Relaxed structures: RbLiTa2O6

The amount of F in RbLiTa2O6 was varied, by putting it in place of one O atom (next to 2 Ta) in cells of 20 and 10 atoms. In each cell the atoms and the lattice relaxed.

RbLiTa2O6 (Pmm2), relaxed in r2SCAN (VASP):
{"group": "Pmm2", "cell": {"a": 3.992, "b": 7.961, "c": 4.05}, "sites": [["Li", "1d", 0.5, 0.5, 0.757], ["O", "1a", 0, 0, 0.944], ["O", "1b", 0, 0.5, 0.9115], ["O", "2g", 0, 0.2526, 0.4365], ["O", "2h", 0.5, 0.2642, 0.9326], ["Rb", "1c", 0.5, 0, 0.4572], ["Ta", "2g", 0, 0.2531, 0.9773]]}

F substituting for O (next to 2 Ta) in RbLiTa2O6 (Pmm2), 8.33% F, relaxed in PBEsol (VASP):
{"group": "Fmm2", "cell": {"a": 8.007, "b": 16.378, "c": 7.875}, "sites": [["F", "4a", 0, 0, 0.0902], ["Li", "8b", 0.25, 0.25, 0.0234], ["O", "4a", 0, 0, 0.5899], ["O", "8c", 0, 0.123, 0.841], ["O", "8c", 0, 0.1233, 0.3377], ["O", "8c", 0, 0.2474, 0.5808], ["O", "16e", 0.2491, 0.1315, 0.0871], ["Rb", "8d", 0.2498, 0, 0.3401], ["Ta", "8c", 0, 0.1223, 0.5922], ["Ta", "8c", 0, 0.1366, 0.0923]]}

F substituting for O (next to 2 Ta) in RbLiTa2O6 (Pmm2), 16.7% F, relaxed in PBEsol (VASP):
10
Lattice="4.0258 0 0 0 0 -3.8857 0 8.4021 0" pbc="T T T"
O 0 0.017 -2.22
Rb 2.013 2.001 -2.221
O 0 3.985 -2.22
Li 2.013 6.202 -0.353
F 0 2.001 -0.278
Ta 0 4.254 -0.275
O 2.013 4.25 -0.281
O 0 6.202 -0.29
Ta 0 8.15 -0.275
O 2.013 8.153 -0.281
